Relaxed structures: Ca2TeCl2

In Ca2TeCl2, every Ca atom was replaced by Mg, Sr or Cd. Each began in the structure of Ca2TeCl2, and the atoms and the lattice relaxed within its symmetry.

Ca2TeCl2 (P-3m1), relaxed in rev-vdW-DF2 (VASP):
{"group": "P-3m1", "cell": {"a": 4.478, "c": 7.966}, "sites": [["Ca", "2d", "1/3", "2/3", 0.2349], ["Cl", "2d", "1/3", "2/3", 0.6308], ["Te", "1a", 0, 0, 0]]}

Ca2TeCl2 (P-3m1), relaxed in r2SCAN+rVV10 (VASP):
{"group": "P-3m1", "cell": {"a": 4.505, "c": 7.899}, "sites": [["Ca", "2d", "1/3", "2/3", 0.2368], ["Cl", "2d", "1/3", "2/3", 0.6295], ["Te", "1a", 0, 0, 0]]}

Ca2TeCl2 (P-3m1), relaxed in HSE06+D3(BJ) (VASP):
{"group": "P-3m1", "cell": {"a": 4.453, "c": 7.807}, "sites": [["Ca", "2d", "1/3", "2/3", 0.2364], ["Cl", "2d", "1/3", "2/3", 0.6295], ["Te", "1a", 0, 0, 0]]}

Ca2TeCl2 (P-3m1), relaxed in LDA (SIESTA):
{"group": "P-3m1", "cell": {"a": 4.441, "c": 7.626}, "sites": [["Ca", "2d", "1/3", "2/3", 0.2397], ["Cl", "2d", "1/3", "2/3", 0.6275], ["Te", "1a", 0, 0, 0]]}

Mg2TeCl2 (P-3m1), relaxed in rev-vdW-DF2 (VASP):
{"group": "P-3m1", "cell": {"a": 3.936, "c": 9.04}, "sites": [["Cl", "2d", "1/3", "2/3", 0.6626], ["Mg", "2d", "1/3", "2/3", 0.1994], ["Te", "1a", 0, 0, 0]]}

Mg2TeCl2 (P-3m1), relaxed in r2SCAN+rVV10 (VASP):
{"group": "P-3m1", "cell": {"a": 3.921, "c": 9.016}, "sites": [["Cl", "2d", "1/3", "2/3", 0.6631], ["Mg", "2d", "1/3", "2/3", 0.199], ["Te", "1a", 0, 0, 0]]}

Mg2TeCl2 (P-3m1), relaxed in HSE06+D3(BJ) (VASP):
{"group": "P-3m1", "cell": {"a": 3.869, "c": 8.883}, "sites": [["Cl", "2d", "1/3", "2/3", 0.6606], ["Mg", "2d", "1/3", "2/3", 0.2003], ["Te", "1a", 0, 0, 0]]}

Sr2TeCl2 (P-3m1), relaxed in rev-vdW-DF2 (VASP) (doubtful: two programs disagree under rev-vdW-DF2):
{"group": "P-3m1", "cell": {"a": 4.776, "c": 8.004}, "sites": [["Cl", "2d", "1/3", "2/3", 0.6262], ["Sr", "2d", "1/3", "2/3", 0.2399], ["Te", "1a", 0, 0, 0]]}

Sr2TeCl2 (P-3m1), relaxed in r2SCAN+rVV10 (VASP):
{"group": "P-3m1", "cell": {"a": 4.785, "c": 8.005}, "sites": [["Cl", "2d", "1/3", "2/3", 0.6258], ["Sr", "2d", "1/3", "2/3", 0.2407], ["Te", "1a", 0, 0, 0]]}

Sr2TeCl2 (P-3m1), relaxed in HSE06+D3(BJ) (VASP):
{"group": "P-3m1", "cell": {"a": 4.725, "c": 7.917}, "sites": [["Cl", "2d", "1/3", "2/3", 0.6263], ["Sr", "2d", "1/3", "2/3", 0.2398], ["Te", "1a", 0, 0, 0]]}

Cd2TeCl2 (P-3m1), relaxed in rev-vdW-DF2 (VASP):
{"group": "P-3m1", "cell": {"a": 4.104, "c": 9.088}, "sites": [["Cd", "2d", "1/3", "2/3", 0.2003], ["Cl", "2d", "1/3", "2/3", 0.6516], ["Te", "1a", 0, 0, 0]]}

Cd2TeCl2 (P-3m1), relaxed in r2SCAN+rVV10 (VASP):
{"group": "P-3m1", "cell": {"a": 4.097, "c": 9.016}, "sites": [["Cd", "2d", "1/3", "2/3", 0.2005], ["Cl", "2d", "1/3", "2/3", 0.6522], ["Te", "1a", 0, 0, 0]]}

Cd2TeCl2 (P-3m1), relaxed in HSE06+D3(BJ) (VASP):
{"group": "P-3m1", "cell": {"a": 4.056, "c": 8.912}, "sites": [["Cd", "2d", "1/3", "2/3", 0.2012], ["Cl", "2d", "1/3", "2/3", 0.6506], ["Te", "1a", 0, 0, 0]]}

Cd2TeCl2 (P-3m1), relaxed in LDA (SIESTA):
{"group": "P-3m1", "cell": {"a": 4.023, "c": 8.718}, "sites": [["Cd", "2d", "1/3", "2/3", 0.2064], ["Cl", "2d", "1/3", "2/3", 0.6431], ["Te", "1a", 0, 0, 0]]}

Sr2TeCl2 (P-3m1), held on the lattice of Ca2TeCl2, relaxed in r2SCAN+D3(BJ) (VASP):
{"group": "P-3m1", "cell": {"a": 4.499, "c": 7.884}, "sites": [["Cl", "2d", "1/3", "2/3", 0.621], ["Sr", "2d", "1/3", "2/3", 0.2391], ["Te", "1a", 0, 0, 0]]}

Sr2TeCl2 (P-3m1), held on the lattice of Ca2TeCl2, relaxed in rev-vdW-DF2 (VASP):
{"group": "P-3m1", "cell": {"a": 4.478, "c": 7.965}, "sites": [["Cl", "2d", "1/3", "2/3", 0.6203], ["Sr", "2d", "1/3", "2/3", 0.2383], ["Te", "1a", 0, 0, 0]]}

Sr2TeCl2 (P-3m1), held on the lattice of Ca2TeCl2, relaxed in r2SCAN+rVV10 (VASP):
{"group": "P-3m1", "cell": {"a": 4.508, "c": 7.888}, "sites": [["Cl", "2d", "1/3", "2/3", 0.6211], ["Sr", "2d", "1/3", "2/3", 0.2394], ["Te", "1a", 0, 0, 0]]}

Sr2TeCl2 (P-3m1), held on the lattice of Ca2TeCl2, relaxed in HSE06+D3(BJ) (VASP):
{"group": "P-3m1", "cell": {"a": 4.45, "c": 7.823}, "sites": [["Cl", "2d", "1/3", "2/3", 0.6208], ["Sr", "2d", "1/3", "2/3", 0.2388], ["Te", "1a", 0, 0, 0]]}
